Orthorhombic ZrTi2NbB8 from first principles

This crystal was built from ZrB2 (P6/mmm) by replacing 75% of the Zr by Nb in an ordered pattern, then replacing 66.7% of the Nb by Ti in an ordered pattern.

Structure relaxed by r2SCAN in our DFT code. Relaxed separately: the machine-learned potential PET-OMat-S.

Computing times, on virtual CPUs of a shared Intel Xeon (Granite Rapids) server
Method | k-points | One run
r2SCAN (our DFT code) | 6×6×10 | 1.9 min on 1 CPU
r2SCAN (VASP) | 6×6×10 | not given
PET-OMat-S | n/a | under 1 s on 1 CPU
One run is the wall time to compute the 12-atom cell from scratch, at fixed geometry with those k-points, plus any analysis of its bands, orbitals and charges, which differs between methods.

The density of states is a broadened average over interpolated bands, and can be 20% or more from the value at the Fermi level itself.

The crystal is orthorhombic (Cmmm). Its primitive cell in POSCAR format:
ZrTi2NbB8
1.0
6.1699 0 0
-3.085 5.3391 0
0 0 3.3362
B Zr Ti Nb
8 1 2 1
Direct
0.1697 0.3394 0.5
0.6619 0.828 0.5
0.1661 0.828 0.5
0.6682 0.3363 0.5
0.3381 0.172 0.5
0.8303 0.6606 0.5
0.3318 0.6637 0.5
0.8339 0.172 0.5
0 0 0
0.5 0.5 0
0 0.5 0
0.5 0 0

Property | Method and value
Formation energy (eV/atom) | r2SCAN gives −1.003, PET-OMat-S gives −0.936
Volume per atom (Å³) | r2SCAN gives 9.16, PET-OMat-S gives 9.21
Bulk modulus (GPa) | PET-OMat-S gives 246
Density of states within 0.4 eV of E_F (states/eV per atom) | r2SCAN gives 0.20

It has no band gap in r2SCAN, and the states at the Fermi level are mainly Ti d and Nb d.

At 0 K, PET-OMat-S finds no imaginary vibration in a supercell of 24 atoms. Its r2SCAN energy of mixing from ZrNb3B8 and ZrTi3B8 in the P6/mmm structure is −10 meV/atom.